CsK3Au2BiSb (Pm)

This crystal was built from CsRb3Au2Sb2 (Pm) by replacing Rb by K, then replacing 50% of the Sb by Bi in an ordered pattern.

Method
We optimised the atoms and lattice with plane-wave r2SCAN in our DFT code, keeping the symmetry. We then ran the hybrid HSE06 (PySCF) and PBEsol+D3(BJ)+SOC (VASP) on the result. For comparison we relaxed it with PBEsol (our DFT code).

Computing times, on virtual CPUs of a shared AMD EPYC server
Method | k-points | One run
r2SCAN (our DFT code) | 4×4×4 | 1.9 min on 1 CPU
PBEsol (our DFT code) | 4×4×4 | 67 s on 1 CPU
PBEsol+D3(BJ)+SOC (VASP) | 4×4×4 | not given
r2SCAN+D4 (our DFT code) | 4×4×4 | 59 s on 1 CPU
MGGAC (VASP) | 4×4×4 | not given
M06-HF (VASP) | 3×2×2 | not given
HSE06 (PySCF) | 3×2×2 | not given
One run is the wall time to compute the 8-atom cell from scratch, at fixed geometry with those k-points, plus any analysis of its bands, orbitals and charges, which differs between methods.

Structure
data_CsK3Au2BiSb
_symmetry_space_group_name_H-M 'Pm'
_symmetry_Int_Tables_number 6
_cell_length_a 6.414
_cell_length_b 6.864
_cell_length_c 7.121
_cell_angle_alpha 90
_cell_angle_beta 108.94
_cell_angle_gamma 90
loop_
_atom_site_label
_atom_site_fract_x
_atom_site_fract_y
_atom_site_fract_z
K1 0.3334 0 0.7043
K2 0.0327 0.5 0.305
K3 0.6786 0.5 0.6304
Bi1 0.7361 0 0.4447
Sb1 0.2666 0.5 0.8797
Cs1 0.9883 0 0.022
Au1 0.5146 0.2635 0.1596

Properties
Property | Method and value
Band gap (eV) | r2SCAN gives 1.08, HSE06 gives 1.20, PBEsol gives 0.83, PBEsol+D3(BJ)+SOC gives 0.67
Formation energy (eV/atom) | r2SCAN gives −0.565, PBEsol gives −0.428
Volume per atom (Å³) | r2SCAN gives 37.07, PBEsol gives 35.61
Bulk modulus (GPa) | PBEsol gives 17
Harmonic-mean electron mass (m_e) | r2SCAN gives 0.351, PBEsol gives 0.315
Shear modulus (GPa) | PBEsol gives 7

In r2SCAN the gap is nearly direct; the valence edge is mainly Bi p and Sb p. M06-HF typically makes a semiconductor's gap 4.5 eV too wide. The hybrid M06-HF in the program VASP disagrees on the band gap, giving 5.53 eV.

Stability
At 0 K, r2SCAN finds no imaginary vibration at the zone centre.